Y3CoGa10 (Pmmm)

The starting structure is that of Pr3NiGa10 (Pmmm), with Ni replaced by Co, and Pr replaced by Y.

VASP relaxed the atoms and the lattice in PBE, with PBE PAW potentials (Co, Ga_d, Y_sv), a 520 eV cutoff, Gaussian smearing of 0.1 eV and 6×7×2 k-points along the computed cell's own vectors. The spins are collinear and spin–orbit coupling is left out, so no moment has an orbital part. An atom's moment is the part within a sphere round it, so the atoms' moments needn't add up to the cell's.

Computing times, on virtual CPUs of a shared Intel Xeon server
Method | k-points | Work | Runs | Total CPU time
PBE (VASP) | 6×7×2 | 1 cell of 14 atoms, relaxed | 7 | 31 h
A total includes any relaxation, mostly from another method's geometry, and further runs for band edges, spin states, other properties or references, whose cells and meshes can differ.

The PBE formation energy is against the pure elements, each relaxed by the same method, and has no fitted corrections. In a test on known compounds, such values lay typically 0.05 eV per atom from measured enthalpies, and over 0.18 in one case of ten. It doesn't show whether the crystal is stable against other compounds.

Property | Method and value
Net spin moment of the 14-atom cell | PBE gives 0.00 μB
Formation energy | PBE gives −0.492 eV/atom
Volume | PBE gives 19.18 Å³ per atom

In PBE the state given has no atom with a moment of 0.1 μB or more, and no gap or one of under 0.1 eV. Its spins started with sizes of 2.5 μB on Co. The crystal was first relaxed from a start with parallel spins, and two other patterns of signs were then tried at that geometry. Both ended with much the same moments as the first. An order that wasn't tried may lie lower. The relaxation kept the symmetry of the atoms and their starting spins. Any distortions of under 0.02 Å were then averaged out.

The crystal is orthorhombic, Pmmm (No. 47), with a = 4.116 Å, b = 4.220 Å, c = 15.464 Å. These and the sites are of the conventional cell, and the computed one has 14 atoms.

Element | Site | Position | Spin moment in PBE (μB)
Co | 1a | 0, 0, 0 | 0.00
Ga | 2t | 1/2, 1/2, 0.1894 | 0.00
Ga | 2t | 1/2, 1/2, 0.3447 | 0.00
Ga | 2s | 1/2, 0, 0.4211 | 0.00
Ga | 2s | 1/2, 0, 0.0862 | 0.00
Ga | 2r | 0, 1/2, 0.0842 | 0.00
Y | 1g | 0, 1/2, 1/2 | 0.00
Y | 2q | 0, 0, 0.2490 | 0.00